Computed properties of Sc2Sn3 (Immm)

This crystal was derived from Sc2Ge3 (Immm) by replacing Ge by Sn.

Structure relaxed by r2SCAN in the program VASP. Also run on that structure: optPBE-vdW (VASP). Relaxed separately: PBEsol (GPAW) and the machine-learned potential PET-MAD-S 1.6.

Computing times, on virtual CPUs of a shared Intel Xeon server
Method | k-points | One run
r2SCAN (VASP) | 11×11×11 | not given
r2SCAN (GPAW) | 11×11×11 | 7.4 min on 8 CPUs
PBEsol (GPAW) | 11×11×11 | 2.9 min on 8 CPUs
optPBE-vdW (VASP) | 11×11×11 | not given
PET-MAD-S 1.6 | n/a | under 1 s on 1 CPU
One run is the wall time to compute the 5-atom cell from scratch, at fixed geometry with those k-points, plus any analysis of its bands, orbitals and charges, which differs between methods.

A machine-learned potential finds that this structure, once disturbed, distorts and gains at least 33 meV per atom. optPBE-vdW is a nonlocal van der Waals functional whose exchange was fitted to molecular dimers. The density of states is a broadened average over interpolated bands, and can be 20% or more from the value at the Fermi level itself.

Method | Formation energy (eV/atom) | Volume per atom (Å³) | Bulk modulus (GPa) | Density of states at E_F (states/eV per atom)
r2SCAN | −0.471 | 24.52 | n/a | 0.53
PBEsol | −0.514 | 23.63 | n/a | 0.60
PET-MAD-S 1.6 | −0.489 | 24.34 | 72 | n/a
optPBE-vdW | n/a | n/a | n/a | 0.60

It has no band gap in r2SCAN, and the states at the Fermi level are mainly Sc d and Sn p.

At 0 K, PET-MAD-S 1.6 finds it unstable, with imaginary vibration in a supercell of 40 atoms (down to 51i cm⁻¹).

data_Sc2Sn3
_symmetry_space_group_name_H-M 'Immm'
_symmetry_Int_Tables_number 71
_cell_length_a 4.135
_cell_length_b 7.245
_cell_length_c 8.185
_cell_angle_alpha 90
_cell_angle_beta 90
_cell_angle_gamma 90
loop_
_atom_site_label
_atom_site_fract_x
_atom_site_fract_y
_atom_site_fract_z
Sc1 0 0 0.2758
Sn1 0.5 0 0
Sn2 0 0.3019 0